Relaxed structures: MoN2

A uniaxial stress strained MoN2 along [1-100]. Positive strain is tensile. The atoms and the rest of the lattice relaxed, so that the only stress is the imposed one.

MoN2 (P63/mmc), relaxed in optB86b-vdW (VASP):
{"group": "P6_3/mmc", "cell": {"a": 2.906, "c": 7.745}, "sites": [["Mo", "2c", "1/3", "2/3", 0.25], ["N", "4e", 0, 0, 0.0895]]}

MoN2 (P63/mmc), relaxed in LDA (SIESTA):
{"group": "P6_3/mmc", "cell": {"a": 2.88, "c": 7.707}, "sites": [["Mo", "2c", "1/3", "2/3", 0.25], ["N", "4e", 0, 0, 0.09]]}

MoN2 (P63/mmc), +0.8% uniaxial strain along [1-100], relaxed in r2SCAN (VASP):
{"group": "Cmcm", "cell": {"a": 2.908, "b": 5.09, "c": 7.716}, "sites": [["Mo", "4c", 0, 0.3329, 0.25], ["N", "8f", 0, 0.0002, 0.5895]]}

MoN2 (P63/mmc), +0.8% uniaxial strain along [1-100], relaxed in PBEsol (Quantum ESPRESSO):
{"group": "Cmcm", "cell": {"a": 2.882, "b": 5.043, "c": 7.699}, "sites": [["Mo", "4c", 0, 0.3328, 0.25], ["N", "8f", 0, 0.0002, 0.5894]]}

MoN2 (P63/mmc), +0.8% uniaxial strain along [1-100], relaxed in optB86b-vdW (VASP):
{"group": "Cmcm", "cell": {"a": 2.9, "b": 5.074, "c": 7.736}, "sites": [["Mo", "4c", 0, 0.3328, 0.25], ["N", "8f", 0, 0.0002, 0.5896]]}

MoN2 (P63/mmc), +0.8% uniaxial strain along [1-100], relaxed in LDA (SIESTA):
{"group": "Cmcm", "cell": {"a": 2.874, "b": 5.028, "c": 7.698}, "sites": [["Mo", "4c", 0, 0.3328, 0.25], ["N", "8f", 0, 0.0002, 0.5902]]}

MoN2 (P63/mmc), +1.6% uniaxial strain along [1-100], relaxed in r2SCAN (VASP):
{"group": "Cmcm", "cell": {"a": 2.902, "b": 5.131, "c": 7.708}, "sites": [["Mo", "4c", 0, 0.3324, 0.25], ["N", "8f", 0, 0.0004, 0.5896]]}

MoN2 (P63/mmc), +1.6% uniaxial strain along [1-100], relaxed in PBEsol (Quantum ESPRESSO):
{"group": "Cmcm", "cell": {"a": 2.876, "b": 5.083, "c": 7.689}, "sites": [["Mo", "4c", 0, 0.3323, 0.25], ["N", "8f", 0, 0.0004, 0.5896]]}

MoN2 (P63/mmc), +1.6% uniaxial strain along [1-100], relaxed in optB86b-vdW (VASP):
{"group": "Cmcm", "cell": {"a": 2.894, "b": 5.114, "c": 7.727}, "sites": [["Mo", "4c", 0, 0.3323, 0.25], ["N", "8f", 0, 0.0004, 0.5897]]}

MoN2 (P63/mmc), +1.6% uniaxial strain along [1-100], relaxed in LDA (SIESTA):
{"group": "Cmcm", "cell": {"a": 2.867, "b": 5.068, "c": 7.688}, "sites": [["Mo", "4c", 0, 0.3322, 0.25], ["N", "8f", 0, 0.0004, 0.5903]]}

MoN2 (P63/mmc), +2.4% uniaxial strain along [1-100], relaxed in r2SCAN (VASP):
{"group": "Cmcm", "cell": {"a": 2.896, "b": 5.171, "c": 7.699}, "sites": [["Mo", "4c", 0, 0.332, 0.25], ["N", "8f", 0, 0.0006, 0.5898]]}

MoN2 (P63/mmc), +2.4% uniaxial strain along [1-100], relaxed in PBEsol (Quantum ESPRESSO):
{"group": "Cmcm", "cell": {"a": 2.87, "b": 5.123, "c": 7.68}, "sites": [["Mo", "4c", 0, 0.3318, 0.25], ["N", "8f", 0, 0.0006, 0.5897]]}

MoN2 (P63/mmc), +2.4% uniaxial strain along [1-100], relaxed in optB86b-vdW (VASP):
{"group": "Cmcm", "cell": {"a": 2.888, "b": 5.155, "c": 7.718}, "sites": [["Mo", "4c", 0, 0.3318, 0.25], ["N", "8f", 0, 0.0006, 0.5899]]}

MoN2 (P63/mmc), +2.4% uniaxial strain along [1-100], relaxed in LDA (SIESTA):
{"group": "Cmcm", "cell": {"a": 2.862, "b": 5.108, "c": 7.679}, "sites": [["Mo", "4c", 0, 0.3316, 0.25], ["N", "8f", 0, 0.0006, 0.5905]]}

MoN2 (P63/mmc), +2.4% uniaxial strain along [1-100], other dimensions held, relaxed in r2SCAN (VASP):
{"group": "Cmcm", "cell": {"a": 2.916, "b": 5.171, "c": 7.725}, "sites": [["Mo", "4c", 0, 0.3325, 0.25], ["N", "8f", 0, 0.0004, 0.5898]]}

MoN2 (P63/mmc), +2.4% uniaxial strain along [1-100], other dimensions held, relaxed in PBEsol (Quantum ESPRESSO):
{"group": "Cmcm", "cell": {"a": 2.888, "b": 5.123, "c": 7.708}, "sites": [["Mo", "4c", 0, 0.3322, 0.25], ["N", "8f", 0, 0.0004, 0.5897]]}

MoN2 (P63/mmc), +2.4% uniaxial strain along [1-100], other dimensions held, relaxed in optB86b-vdW (VASP):
{"group": "Cmcm", "cell": {"a": 2.906, "b": 5.155, "c": 7.745}, "sites": [["Mo", "4c", 0, 0.3323, 0.25], ["N", "8f", 0, 0.0004, 0.5899]]}

MoN2 (P63/mmc), +2.4% uniaxial strain along [1-100], other dimensions held, relaxed in LDA (SIESTA):
{"group": "Cmcm", "cell": {"a": 2.88, "b": 5.108, "c": 7.707}, "sites": [["Mo", "4c", 0, 0.3322, 0.25], ["N", "8f", 0, 0.0004, 0.5905]]}
